Relaxed structures from a DFT study of Mn on In's site in InP (F-43m)

They can include metastable forms and reference structures, such as a clean host or a free molecule. Learned potentials proposed many of the starting structures, and made any amorphous part.

A periodic cell (In26MnP27, charge +4), relaxed in r2SCAN+rVV10:
54
Lattice="-8.8286 0 8.8286 0 8.8286 8.8286 -8.8286 8.8286 0" pbc="T T T"
In -5.894 5.917 0.039
In -2.954 2.969 0.054
In -2.938 0.025 2.936
In -0.046 2.956 2.945
In -8.794 5.916 2.929
In -5.898 8.82 2.932
In -5.872 2.96 2.959
In -2.954 5.889 2.96
P -4.409 4.404 4.419
P -7.362 7.361 4.428
P -10.283 10.265 4.423
In -5.892 0.025 5.89
In -8.776 2.968 5.87
In -2.951 2.95 5.874
In -11.77 5.899 5.888
In -5.874 5.888 5.87
In -0.035 5.912 5.895
In -8.825 8.833 5.914
In -2.953 8.813 5.874
In -5.906 11.79 5.9
P -7.37 4.431 7.373
P -10.302 7.343 7.355
P -4.429 7.365 7.364
P -13.232 10.266 7.375
P -7.357 10.288 7.361
P -10.285 13.216 7.372
In -5.89 2.953 8.783
In -8.825 5.926 8.831
In -2.937 5.91 8.789
In -11.742 8.832 8.832
In -5.914 8.834 8.829
In -8.826 11.758 8.832
Mn -8.827 17.629 8.831
P -16.41 10.091 10.071
P -10.114 16.361 10.1
P -10.282 4.433 10.29
P -7.349 7.344 10.307
P -13.226 7.362 10.301
P -10.295 10.287 10.3
P -4.424 10.271 10.29
P -13.244 13.235 10.294
P -7.363 13.217 10.294
In -8.825 8.833 11.743
In -11.758 11.789 11.75
In -5.885 5.891 11.769
P -10.287 7.367 13.231
P -13.247 10.334 13.238
P -7.366 10.27 13.234
P -16.186 13.238 13.243
P -10.306 13.238 13.239
P -13.242 16.181 13.243
P -13.246 13.238 16.183
P -10.062 10.078 16.433
P -16.372 16.362 16.386

A periodic cell (In26MnP27, charge +4, atomic moments summing to 2.4 μB), relaxed in r2SCAN+rVV10:
54
Lattice="-8.8286 0 8.8286 0 8.8286 8.8286 -8.8286 8.8286 0" pbc="T T T"
In -2.929 2.944 0.045
In -5.885 5.895 0.029
In -2.943 0.029 2.938
In -0.041 2.941 2.927
In -8.805 5.898 2.938
In -5.881 2.968 2.951
P -4.413 4.429 4.416
P -7.365 7.36 4.409
P -10.302 10.288 4.417
In -5.886 0.029 5.887
In -8.789 2.94 5.905
In -2.949 2.962 5.875
In -11.766 5.888 5.887
In -5.886 5.913 5.881
In -0.029 5.892 5.887
In -8.836 8.851 5.892
P -7.359 4.427 7.36
P -10.302 7.336 7.354
P -4.413 7.363 7.364
P -13.234 10.289 7.354
P -7.358 10.283 7.357
P -10.297 13.225 7.359
In -5.896 2.944 8.784
In -8.826 5.914 8.83
In -2.948 5.89 8.794
In -11.76 8.851 8.819
In -5.898 8.85 8.836
In -8.829 11.786 8.826
Mn -8.818 17.608 8.838
P -16.329 10.185 10.148
P -10.197 16.286 10.182
P -10.295 4.428 10.299
P -7.352 7.34 10.307
P -13.242 7.359 10.294
P -10.298 10.283 10.301
P -4.424 10.291 10.304
P -13.246 13.218 10.298
P -7.362 13.226 10.297
In -14.737 8.844 11.745
In -11.772 5.913 11.775
In -5.89 5.886 11.769
In -8.822 8.851 11.764
In -11.768 11.789 11.771
P -13.241 10.285 13.246
P -7.354 10.29 13.24
P -16.191 13.218 13.239
P -10.292 13.216 13.25
P -13.241 16.166 13.243
P -10.291 7.363 13.25
In -11.745 8.843 14.742
In -14.717 11.79 14.715
P -13.236 13.216 16.192
P -16.292 16.284 16.299
P -10.144 10.171 16.353

A periodic cell (In26MnP27, charge +2, atomic moments summing to 2.5 μB), relaxed in r2SCAN+rVV10:
54
Lattice="-8.8286 0 8.8286 0 8.8286 8.8286 -8.8286 8.8286 0" pbc="T T T"
In -2.923 2.932 0.041
In -5.891 5.901 0.015
In -2.948 0.033 2.947
In -0.038 2.937 2.931
In -5.888 2.966 2.94
In -8.817 5.899 2.942
P -4.414 4.42 4.414
P -7.362 7.365 4.41
P -10.299 10.295 4.427
In -5.882 0.033 5.879
In -8.791 2.932 5.9
In -2.944 2.965 5.886
In -11.761 5.886 5.896
In -5.878 5.907 5.875
In -0.018 5.9 5.886
In -8.828 8.832 5.897
In -5.893 11.769 5.893
P -7.358 4.426 7.356
P -10.298 7.355 7.359
P -4.409 7.367 7.362
P -13.232 10.293 7.359
P -7.36 10.298 7.361
P -10.292 13.245 7.364
In -5.902 2.937 8.786
In -8.828 5.904 8.828
In -2.939 5.902 8.808
In -11.759 8.832 8.829
In -5.9 8.833 8.827
In -8.828 11.77 8.829
Mn -8.82 17.589 8.837
P -16.333 10.186 10.154
P -10.22 16.291 10.225
P -10.297 4.426 10.303
P -13.248 7.366 10.296
P -7.357 7.355 10.3
P -10.297 10.298 10.297
P -4.423 10.293 10.3
P -13.248 13.226 10.3
P -7.365 13.248 10.295
In -11.782 5.906 11.778
In -5.895 5.888 11.762
In -14.735 8.833 11.751
In -8.83 8.833 11.756
In -11.765 11.768 11.765
P -10.294 7.365 13.247
P -13.241 10.305 13.246
P -7.357 10.294 13.232
P -16.183 13.227 13.238
P -13.241 16.165 13.245
P -10.301 13.223 13.254
In -11.748 8.832 14.735
P -13.231 13.222 16.188
P -10.139 10.172 16.343
P -16.265 16.292 16.261

A periodic cell (In26MnP27, charge +2, atomic moments summing to 3.7 μB), relaxed in r2SCAN+rVV10:
54
Lattice="-8.8286 0 8.8286 0 8.8286 8.8286 -8.8286 8.8286 0" pbc="T T T"
Mn -8.823 8.82 0.006
In -2.944 0.03 2.942
In -5.893 2.969 2.936
In -8.831 5.933 2.936
In -8.828 11.739 2.925
P -4.412 4.406 4.416
P -7.347 7.35 4.424
P -10.298 10.29 4.428
In -5.888 0.03 5.884
In -2.935 2.968 5.894
In -11.77 5.89 5.888
In -5.892 5.881 5.894
In -8.824 8.835 5.896
P -4.422 7.357 7.348
P -7.366 4.378 7.361
P -10.296 7.338 7.361
P -13.229 10.29 7.359
P -7.359 10.3 7.361
P -10.292 13.261 7.363
In -14.723 5.934 8.831
In -8.829 5.88 8.829
In -2.933 5.936 8.82
In -11.76 8.835 8.833
In -5.896 8.838 8.827
In -14.734 11.74 8.825
In -2.923 11.738 8.816
In -8.825 11.799 8.831
P -16.25 10.155 10.235
P -10.228 16.284 10.235
P -10.294 4.377 10.292
P -7.36 7.339 10.297
P -13.232 7.351 10.311
P -10.295 10.3 10.297
P -4.423 10.294 10.299
P -13.243 13.233 10.289
P -7.359 13.263 10.3
In -11.762 5.881 11.765
In -5.89 5.888 11.767
In -14.707 8.848 11.779
In -8.829 8.838 11.761
In -11.767 11.793 11.767
P -10.307 7.357 13.235
P -13.243 10.31 13.243
P -7.359 10.295 13.234
P -16.195 13.233 13.242
P -10.292 13.235 13.243
P -13.244 16.173 13.242
In -8.833 5.936 14.722
In -11.771 8.858 14.713
In -8.846 11.739 14.732
In -14.718 11.794 14.719
P -13.242 13.235 16.197
P -10.226 10.158 16.259
P -16.25 16.284 16.258

A periodic cell (In26MnP27, atomic moments summing to 3.8 μB), relaxed in r2SCAN+rVV10:
54
Lattice="-8.8286 0 8.8286 0 8.8286 8.8286 -8.8286 8.8286 0" pbc="T T T"
In -2.905 0.014 2.907
In -5.883 2.94 2.943
P -4.415 4.407 4.413
P -7.349 7.355 4.402
P -10.29 10.302 4.405
In -5.924 0.013 5.92
In -2.949 2.941 5.883
In -11.774 5.896 5.886
In -5.883 5.9 5.883
In -8.821 8.83 5.876
P -4.398 7.359 7.349
P -7.356 4.412 7.354
P -10.297 7.363 7.358
P -13.255 10.299 7.369
P -7.351 10.295 7.355
P -10.301 13.231 7.353
In -11.734 2.935 8.803
In -8.829 5.89 8.828
In -2.926 5.902 8.829
In -11.781 8.828 8.835
In -5.876 8.828 8.823
In -8.829 11.769 8.829
Mn -8.823 17.622 8.834
In -5.919 2.938 8.851
P -16.268 10.228 10.218
P -10.228 16.215 10.228
P -10.299 4.412 10.304
P -13.259 7.359 10.309
P -7.358 7.361 10.301
P -10.304 10.294 10.305
P -4.4 10.301 10.288
P -13.243 13.243 10.3
P -7.354 13.231 10.303
In -8.802 2.937 11.741
In -14.748 8.877 11.743
In -11.776 5.901 11.771
In -5.882 5.898 11.774
In -8.835 8.829 11.781
In -11.778 11.777 11.78
In -8.835 14.728 11.758
P -13.24 10.289 13.245
P -16.183 13.243 13.242
P -10.299 13.244 13.247
P -13.24 16.204 13.245
P -10.308 7.355 13.255
P -7.367 10.303 13.255
In -8.824 5.9 14.726
In -11.735 8.877 14.746
In -14.705 11.777 14.709
In -8.857 11.763 14.748
P -13.239 13.242 16.19
P -10.21 10.221 16.274
P -16.26 16.214 16.256
In -14.732 14.73 17.653

A periodic cell (In26MnP27, charge -2, atomic moments summing to 3.8 μB), relaxed in r2SCAN+rVV10:
54
Lattice="-8.8286 0 8.8286 0 8.8286 8.8286 -8.8286 8.8286 0" pbc="T T T"
In -5.877 2.925 2.952
P -4.414 4.43 4.415
P -7.365 7.353 4.381
P -10.308 10.297 4.388
In -2.951 2.931 5.877
In -5.892 5.917 5.886
In -8.831 8.837 5.861
P -13.271 10.297 7.345
P -7.354 4.414 7.354
P -4.385 7.349 7.363
P -10.306 7.364 7.353
P -7.352 10.293 7.355
P -10.309 13.232 7.351
Mn -8.833 0.019 8.826
In -8.83 5.892 8.828
In -11.8 8.838 8.825
In -5.858 8.837 8.832
In -8.826 11.784 8.831
In -14.737 11.756 8.857
In -11.711 14.741 8.875
P -16.263 10.266 10.224
P -10.159 16.249 10.167
P -10.305 4.414 10.302
P -13.274 7.348 10.29
P -7.349 7.363 10.306
P -10.303 10.293 10.303
P -4.383 10.292 10.315
P -7.341 13.229 10.312
P -13.239 13.251 10.298
In -14.762 8.878 11.72
In -17.629 11.759 11.75
In -8.873 14.729 11.71
In -11.7 17.56 11.705
In -11.769 5.917 11.765
In -8.827 8.835 11.797
In -11.78 11.782 11.786
In -14.698 14.719 11.791
P -13.246 10.276 13.24
P -10.294 13.246 13.248
P -13.243 16.219 13.243
P -10.296 7.352 13.275
P -7.344 10.29 13.271
P -16.189 13.251 13.251
In -8.857 11.748 14.738
In -14.698 11.783 14.707
In -11.787 14.715 14.694
In -11.729 8.883 14.76
In -17.615 14.743 14.777
In -14.785 17.558 14.783
P -13.231 13.246 16.191
P -10.218 10.253 16.263
P -16.321 16.251 16.329
In -11.744 11.745 17.626
In -14.774 14.728 17.606

A periodic cell (In26MnP27, charge -4, atomic moments summing to 2.3 μB), relaxed in r2SCAN+rVV10:
54
Lattice="-8.8286 0 8.8286 0 8.8286 8.8286 -8.8286 8.8286 0" pbc="T T T"
P -4.412 4.417 4.418
P -7.368 7.34 4.384
P -10.315 10.293 4.388
In -5.89 5.915 5.896
In -8.832 8.831 5.853
In -11.761 11.766 5.897
P -13.273 10.295 7.341
P -7.343 4.388 7.352
P -10.306 7.343 7.352
P -4.373 7.336 7.378
P -7.357 10.294 7.358
P -10.306 13.267 7.351
Mn -8.845 0.104 8.814
In -8.828 5.859 8.827
In -11.806 8.833 8.823
In -5.854 8.831 8.829
In -8.83 11.81 8.828
In -14.758 11.707 8.907
In -11.66 14.789 8.943
P -10.058 16.396 10.081
P -16.333 10.153 10.155
P -10.304 4.39 10.312
P -13.274 7.343 10.287
P -7.35 7.346 10.307
P -10.3 10.293 10.301
P -4.385 10.289 10.319
P -13.24 13.241 10.289
P -7.35 13.264 10.306
In -14.783 8.885 11.706
In -17.583 11.706 11.728
In -8.928 14.788 11.676
In -11.675 17.535 11.684
In -11.765 5.914 11.765
In -8.828 8.832 11.805
In -11.797 11.778 11.795
In -5.893 11.766 11.762
In -14.688 14.688 11.796
P -13.24 10.256 13.242
P -16.193 13.238 13.243
P -10.297 13.242 13.238
P -13.247 16.216 13.24
P -10.28 7.335 13.281
P -7.336 10.29 13.271
In -8.889 11.723 14.746
In -14.69 11.776 14.687
In -11.801 14.692 14.687
In -11.708 8.877 14.774
In -17.544 14.787 14.821
In -14.805 17.534 14.811
P -13.251 13.242 16.192
P -10.175 10.188 16.308
P -16.412 16.397 16.425
In -11.737 11.724 17.594
In -14.813 14.791 17.556

A periodic cell (In26MnP27, charge -3, atomic moments summing to 1.1 μB), relaxed in r2SCAN+rVV10:
54
Lattice="-8.8286 0 8.8286 0 8.8286 8.8286 -8.8286 8.8286 0" pbc="T T T"
P -4.407 4.4 4.411
P -7.354 7.337 4.381
P -10.292 10.291 4.383
In -5.883 5.9 5.887
In -8.818 8.823 5.853
In -11.769 11.744 5.885
P -7.345 10.292 7.349
P -10.305 13.232 7.343
P -7.348 4.396 7.352
P -4.373 7.337 7.36
P -10.302 7.353 7.351
P -13.275 10.289 7.357
Mn -8.832 0.085 8.82
In -8.826 5.871 8.825
In -11.802 8.825 8.832
In -5.848 8.826 8.818
In -8.824 11.788 8.827
In -14.77 11.719 8.898
In -11.666 14.775 8.896
P -10.005 16.36 10.026
P -16.345 10.123 10.142
P -10.297 4.394 10.305
P -13.276 7.341 10.296
P -7.344 7.353 10.301
P -10.304 10.293 10.305
P -4.372 10.289 10.296
P -7.342 13.235 10.31
P -13.238 13.252 10.288
In -11.637 17.569 11.646
In -14.774 8.893 11.712
In -17.58 11.72 11.716
In -8.893 14.77 11.683
In -11.766 5.902 11.762
In -8.83 8.826 11.795
In -5.88 11.745 11.764
In -11.793 11.783 11.793
In -14.68 14.716 11.796
P -13.233 10.268 13.244
P -16.179 13.247 13.24
P -10.297 13.249 13.242
P -13.239 16.258 13.239
P -10.286 7.335 13.271
P -7.353 10.29 13.27
In -14.682 11.781 14.691
In -11.798 14.716 14.683
In -11.703 8.882 14.766
In -8.891 11.728 14.757
In -17.58 14.769 14.803
In -14.839 17.567 14.835
P -13.236 13.251 16.189
P -10.143 10.141 16.325
P -16.465 16.361 16.464
In -11.712 11.727 17.585
In -14.805 14.775 17.585

A periodic cell (In26MnP27, charge -3, atomic moments summing to 3.1 μB), relaxed in r2SCAN+rVV10:
54
Lattice="-8.8286 0 8.8286 0 8.8286 8.8286 -8.8286 8.8286 0" pbc="T T T"
P -4.411 4.425 4.415
P -7.373 7.338 4.401
P -10.312 10.302 4.39
In -5.88 5.916 5.901
In -8.833 8.84 5.863
In -11.78 11.76 5.889
P -13.286 10.295 7.344
P -10.313 13.246 7.347
P -7.349 4.398 7.356
P -4.374 7.342 7.389
P -10.308 7.356 7.354
P -7.352 10.294 7.362
Mn -8.825 0.106 8.795
In -8.831 5.877 8.826
In -11.805 8.841 8.821
In -5.854 8.84 8.837
In -8.827 11.798 8.827
In -14.746 11.737 8.887
In -11.669 14.764 8.924
P -10.064 16.331 10.102
P -16.296 10.228 10.22
P -10.308 4.405 10.309
P -13.282 7.354 10.284
P -7.353 7.355 10.305
P -10.305 10.298 10.296
P -4.368 10.288 10.321
P -13.244 13.244 10.302
P -7.34 13.239 10.315
In -14.783 8.868 11.732
In -8.893 14.756 11.696
In -11.659 17.539 11.686
In -11.778 5.923 11.76
In -8.829 8.843 11.792
In -17.622 11.746 11.753
In -11.8 11.767 11.796
In -5.875 11.754 11.774
In -14.697 14.702 11.793
P -13.245 10.248 13.248
P -16.187 13.243 13.247
P -10.312 13.251 13.234
P -13.237 16.216 13.235
P -10.287 7.346 13.266
P -7.34 10.289 13.274
In -14.691 11.769 14.696
In -8.869 11.758 14.719
In -11.798 14.702 14.698
In -11.725 8.865 14.767
In -17.61 14.745 14.78
In -14.792 17.539 14.789
P -13.243 13.238 16.193
P -10.212 10.251 16.252
P -16.36 16.273 16.349
In -11.746 11.741 17.618
In -14.789 14.745 17.597

A periodic cell (In26MnP27, charge -1, atomic moments summing to 4.4 μB), relaxed in r2SCAN+rVV10:
54
Lattice="-8.8286 0 8.8286 0 8.8286 8.8286 -8.8286 8.8286 0" pbc="T T T"
In -5.89 2.957 2.94
P -4.414 4.423 4.414
P -7.36 7.362 4.404
P -10.304 10.303 4.411
In -2.94 2.957 5.886
In -5.888 5.905 5.883
In -8.83 8.836 5.878
P -7.351 4.417 7.354
P -10.3 7.357 7.357
P -4.407 7.359 7.36
P -13.244 10.304 7.352
P -7.355 10.301 7.357
P -10.298 13.253 7.359
In -8.829 5.885 8.828
In -11.778 8.836 8.827
In -5.879 8.835 8.83
In -14.75 11.745 8.847
In -8.829 11.783 8.828
Mn -8.825 17.604 8.832
In -11.754 14.74 8.857
P -16.275 10.227 10.209
P -10.251 16.244 10.248
P -10.302 4.417 10.306
P -13.25 7.362 10.298
P -7.356 7.356 10.302
P -10.299 10.301 10.302
P -4.412 10.303 10.306
P -13.25 13.232 10.294
P -7.359 13.254 10.299
In -14.75 8.871 11.735
In -17.637 11.745 11.736
In -11.772 5.905 11.771
In -8.827 8.835 11.779
In -11.779 11.779 11.78
In -14.712 14.709 11.774
In -8.861 14.74 11.752
In -11.752 17.641 11.751
P -13.24 10.286 13.246
P -7.351 10.303 13.248
P -16.191 13.232 13.236
P -13.241 16.183 13.245
P -10.296 7.36 13.252
P -10.29 13.23 13.254
In -14.705 11.779 14.707
In -17.627 14.741 14.732
In -11.773 14.707 14.713
In -14.734 17.641 14.735
In -11.734 8.868 14.753
In -8.848 11.742 14.753
P -13.231 13.23 16.196
P -16.235 16.244 16.236
P -10.206 10.22 16.282
In -11.733 11.742 17.639
In -14.732 14.74 17.627

A periodic cell (In26MnP27, charge +1, atomic moments summing to 3.1 μB), relaxed in r2SCAN+rVV10:
54
Lattice="-8.8286 0 8.8286 0 8.8286 8.8286 -8.8286 8.8286 0" pbc="T T T"
Mn -8.823 8.817 0.005
In -2.944 0.035 2.942
In -5.893 2.964 2.936
In -8.828 5.93 2.937
In -8.827 11.739 2.925
P -4.413 4.409 4.416
P -7.343 7.354 4.424
P -10.293 10.294 4.43
In -5.887 0.035 5.884
In -2.936 2.965 5.892
In -11.768 5.887 5.891
In -5.892 5.874 5.894
In -8.819 8.825 5.898
In -5.891 11.784 5.892
P -4.422 7.362 7.346
P -7.369 4.38 7.362
P -10.293 7.346 7.362
P -13.227 10.293 7.364
P -7.36 10.305 7.362
P -10.294 13.263 7.363
In -14.722 5.93 8.834
In -8.829 5.875 8.829
In -2.932 5.935 8.817
In -11.759 8.825 8.837
In -5.898 8.828 8.825
In -14.733 11.74 8.824
In -2.925 11.738 8.816
In -8.825 11.79 8.831
P -16.254 10.156 10.231
P -10.23 16.289 10.238
P -10.293 4.38 10.292
P -7.362 7.347 10.296
P -13.233 7.356 10.314
P -10.295 10.307 10.295
P -4.424 10.297 10.294
P -13.24 13.238 10.29
P -7.359 13.266 10.3
In -11.764 5.875 11.765
In -5.891 5.886 11.764
In -14.708 8.843 11.78
In -8.834 8.829 11.759
In -11.765 11.783 11.767
P -10.31 7.36 13.235
P -13.242 10.316 13.244
P -7.363 10.298 13.233
P -16.193 13.24 13.245
P -10.294 13.241 13.242
P -13.243 16.176 13.243
In -8.836 5.934 14.723
In -11.771 8.852 14.713
In -8.846 11.736 14.73
P -13.244 13.241 16.193
P -10.223 10.159 16.264
P -16.247 16.288 16.257

A periodic cell (In63MnP64, atomic moments summing to 3.8 μB), relaxed in r2SCAN+rVV10:
128
Lattice="-11.7714 0 11.7714 0 11.7714 11.7714 -11.7714 11.7714 0" pbc="T T T"
In -2.897 0.001 2.897
In -5.897 8.837 2.943
P -4.411 4.408 4.411
P -7.358 7.35 4.415
P -10.3 10.302 4.402
P -13.228 13.24 4.398
In -5.886 0.004 5.885
In -2.936 2.937 5.874
In -11.771 5.887 5.889
In -5.887 5.882 5.885
In -14.708 8.835 5.881
In -8.83 8.838 5.875
In -2.945 8.838 5.894
In -11.767 11.77 5.878
P -7.361 4.409 7.36
P -4.416 7.35 7.355
P -10.295 7.36 7.354
P -13.24 10.303 7.358
P -7.356 10.297 7.355
P -16.185 13.243 7.358
P -10.297 13.243 7.351
P -13.243 16.179 7.352
In -5.898 2.937 8.835
In -14.719 5.894 8.825
In -8.832 5.888 8.83
In -2.945 5.881 8.827
In -17.664 8.836 8.837
In -11.77 8.831 8.827
In -5.876 8.838 8.827
In -14.714 11.774 8.831
In -8.825 11.775 8.824
In -11.77 14.713 8.825
In -8.831 17.663 8.832
In -8.876 0.001 8.874
In -11.767 20.618 8.851
P -10.303 4.412 10.304
P -13.245 7.36 10.299
P -7.354 7.36 10.294
P -16.187 10.304 10.304
P -10.297 10.302 10.297
P -4.402 10.301 10.299
P -19.146 13.24 10.315
P -13.242 13.244 10.301
P -7.351 13.242 10.297
P -16.191 16.179 10.3
P -10.3 16.181 10.299
P -13.245 19.119 10.297
In -17.654 5.887 11.772
In -11.771 5.892 11.772
In -5.889 5.888 11.769
In -14.717 8.831 11.774
In -8.827 8.831 11.768
In -17.668 11.77 11.777
In -11.772 11.772 11.771
In -5.876 11.77 11.765
In -20.638 14.699 11.798
In -14.719 14.713 11.774
In -8.826 14.713 11.768
In -11.772 17.657 11.771
In -14.687 20.621 11.775
In -8.857 20.62 11.765
Mn -11.769 23.529 11.773
P -13.24 4.412 13.24
P -16.19 7.36 13.248
P -10.298 7.361 13.245
P -19.142 10.3 13.244
P -13.246 10.302 13.245
P -7.356 10.304 13.239
P -22.15 13.167 13.171
P -16.193 13.242 13.246
P -10.301 13.244 13.241
P -4.398 13.24 13.229
P -19.138 16.182 13.241
P -13.244 16.181 13.243
P -7.353 16.179 13.243
P -16.178 19.134 13.235
P -10.3 19.119 13.245
P -13.158 22.111 13.162
In -14.713 5.888 14.711
In -8.824 5.894 14.718
In -11.774 8.831 14.716
In -5.879 8.837 14.705
In -20.632 11.803 14.685
In -14.719 11.775 14.718
In -8.831 11.774 14.712
In -23.517 14.702 14.68
In -17.665 14.717 14.717
In -11.775 14.713 14.717
In -5.875 14.709 14.706
In -14.712 17.663 14.711
In -8.829 17.653 14.714
In -11.778 20.618 14.691
P -13.249 7.36 16.189
P -16.188 10.298 16.187
P -10.303 10.303 16.185
P -19.135 13.236 16.18
P -13.247 13.243 16.192
P -7.358 13.243 16.185
P -22.071 16.183 16.178
P -16.186 16.189 16.184
P -10.301 16.179 16.19
P -19.122 19.141 16.189
P -13.236 19.132 16.18
P -16.167 22.08 16.168
In -11.773 5.888 17.653
In -8.836 8.835 17.662
In -17.657 11.776 17.658
In -11.777 11.77 17.664
In -20.596 14.719 17.652
In -14.719 14.719 17.663
In -8.837 14.709 17.667
In -17.657 17.662 17.657
P -13.244 10.301 19.139
P -16.178 13.236 19.136
P -10.315 13.24 19.144
P -19.128 16.189 19.131
P -13.242 16.182 19.137
P -22.078 19.132 19.134
P -16.191 19.141 19.125
P -19.147 22.08 19.146
In -14.682 11.803 20.631
In -17.649 14.718 20.597
In -11.798 14.7 20.635
P -13.163 13.165 22.147
P -16.175 16.181 22.074
P -19.136 19.133 22.08
P -22.158 22.11 22.152
In -14.676 14.698 23.517

A periodic cell (In63MnP64, charge -1, atomic moments summing to 4.4 μB), relaxed in r2SCAN+rVV10:
128
Lattice="-11.7714 0 11.7714 0 11.7714 11.7714 -11.7714 11.7714 0" pbc="T T T"
In -5.881 2.939 2.94
P -4.414 4.416 4.415
P -7.358 7.36 4.413
P -10.302 10.3 4.405
P -13.245 13.242 4.405
In -8.832 2.938 5.892
In -2.939 2.939 5.88
In -5.886 5.89 5.886
In -8.835 8.836 5.879
In -11.774 11.771 5.874
P -7.356 4.417 7.357
P -10.301 7.356 7.355
P -4.413 7.36 7.358
P -13.244 10.298 7.354
P -7.356 10.3 7.356
P -16.188 13.241 7.354
P -10.302 13.24 7.354
P -13.244 16.187 7.356
In -5.891 2.939 8.832
In -8.833 5.883 8.833
In -11.774 8.826 8.827
In -5.88 8.835 8.835
In -14.717 11.769 8.826
In -8.828 11.773 8.827
In -11.771 14.716 8.826
In -14.709 17.664 8.833
P -10.298 4.406 10.3
P -13.241 7.352 10.301
P -7.355 7.356 10.302
P -16.188 10.298 10.299
P -10.299 10.298 10.3
P -4.406 10.298 10.303
P -19.136 13.242 10.297
P -13.243 13.242 10.299
P -7.355 13.24 10.303
P -16.187 16.187 10.299
P -10.3 16.186 10.3
P -13.242 19.136 10.301
In -11.771 5.873 11.772
In -14.715 8.826 11.769
In -8.826 8.826 11.775
In -17.668 11.771 11.769
In -11.771 11.771 11.772
In -5.874 11.77 11.775
In -20.635 14.678 11.796
In -14.716 14.716 11.773
In -8.826 14.716 11.771
In -17.659 17.653 11.778
In -11.772 17.667 11.771
In -14.685 20.627 11.8
Mn -11.772 23.527 11.771
P -13.243 4.406 13.245
P -16.187 7.356 13.242
P -10.3 7.352 13.243
P -19.137 10.3 13.241
P -13.242 10.298 13.244
P -7.353 10.297 13.246
P -22.135 13.176 13.179
P -16.188 13.24 13.241
P -10.299 13.241 13.245
P -4.406 13.242 13.246
P -19.137 16.174 13.235
P -13.242 16.186 13.243
P -7.356 16.186 13.245
P -16.181 19.129 13.239
P -10.301 19.136 13.242
P -13.186 22.124 13.187
In -14.709 5.883 14.71
In -17.663 8.836 14.708
In -11.768 8.826 14.717
In -20.633 11.798 14.681
In -14.715 11.773 14.716
In -8.825 11.769 14.718
In -23.518 14.678 14.679
In -17.664 14.712 14.714
In -11.772 14.716 14.717
In -20.6 17.646 14.714
In -14.717 17.658 14.717
In -8.834 17.664 14.709
In -17.652 20.594 14.718
In -11.8 20.627 14.686
In -14.684 23.513 14.684
P -13.241 7.356 16.189
P -16.186 10.3 16.187
P -10.297 10.297 16.19
P -19.135 13.235 16.179
P -13.24 13.24 16.189
P -7.354 13.241 16.189
P -22.078 16.174 16.177
P -16.185 16.177 16.187
P -10.299 16.186 16.188
P -19.129 19.121 16.186
P -13.239 19.13 16.181
P -16.179 22.072 16.18
In -14.708 8.835 17.663
In -17.656 11.778 17.658
In -11.768 11.77 17.67
In -20.6 14.712 17.651
In -14.712 14.712 17.666
In -23.536 17.654 17.656
In -17.656 17.65 17.658
In -11.778 17.653 17.66
In -20.597 20.594 17.663
In -14.717 20.594 17.653
In -17.657 23.532 17.658
P -13.24 10.299 19.138
P -16.177 13.234 19.138
P -10.296 13.242 19.138
P -19.128 16.177 19.13
P -13.234 16.173 19.139
P -22.075 19.13 19.134
P -16.184 19.121 19.131
P -19.134 22.072 19.136
In -14.68 11.795 20.634
In -17.649 14.712 20.603
In -11.795 14.678 20.636
In -14.713 17.646 20.602
In -20.596 17.658 20.598
In -23.514 20.627 20.63
In -17.661 20.595 20.598
In -20.63 23.513 20.631
P -13.18 13.176 22.134
P -16.176 16.173 22.081
P -19.133 19.13 22.076
P -22.128 22.125 22.129
In -14.678 14.677 23.519
In -17.655 17.654 23.537
In -20.629 20.628 23.515

A periodic cell (In26MnP27, net moment 4 μB), relaxed in HSE06:
54
Lattice="-8.8286 0 8.8286 0 8.8286 8.8286 -8.8286 8.8286 0" pbc="T T T"
In -2.912 0.02 2.914
In -5.883 2.943 2.946
P -4.414 4.41 4.414
P -7.354 7.36 4.406
P -10.285 10.299 4.41
In -5.917 0.02 5.915
In -8.848 2.938 5.916
In -2.948 2.942 5.879
In -11.773 5.896 5.885
In -5.884 5.9 5.881
In 0 5.894 5.893
In -8.823 8.828 5.884
P -7.354 4.42 7.357
P -10.301 7.359 7.36
P -4.407 7.356 7.354
P -13.248 10.299 7.369
P -7.351 10.299 7.353
P -10.302 13.226 7.355
In -11.739 2.935 8.808
In -5.916 2.94 8.848
In -8.828 5.894 8.829
In -2.931 5.896 8.827
In -11.776 8.829 8.835
In -5.882 8.829 8.822
In -8.829 11.766 8.828
In -5.897 14.723 8.826
Mn -8.822 17.628 8.834
P -16.252 10.242 10.238
P -10.244 16.201 10.246
P -10.302 4.42 10.301
P -13.251 7.357 10.303
P -7.354 7.36 10.301
P -10.305 10.3 10.306
P -4.409 10.299 10.29
P -13.245 13.243 10.299
P -7.356 13.228 10.303
In -8.809 2.944 11.744
In -14.738 8.868 11.747
In -11.776 5.9 11.774
In -5.883 5.896 11.772
In -8.835 8.828 11.773
In -11.779 11.779 11.778
In -8.832 14.722 11.764
P -13.24 10.294 13.246
P -7.369 10.299 13.247
P -16.182 13.242 13.241
P -10.3 13.24 13.249
P -13.242 16.199 13.244
P -10.303 7.358 13.25
In -11.744 8.867 14.741
In -14.705 11.78 14.71
P -13.235 13.243 16.189
P -16.242 16.2 16.238
P -10.227 10.235 16.255
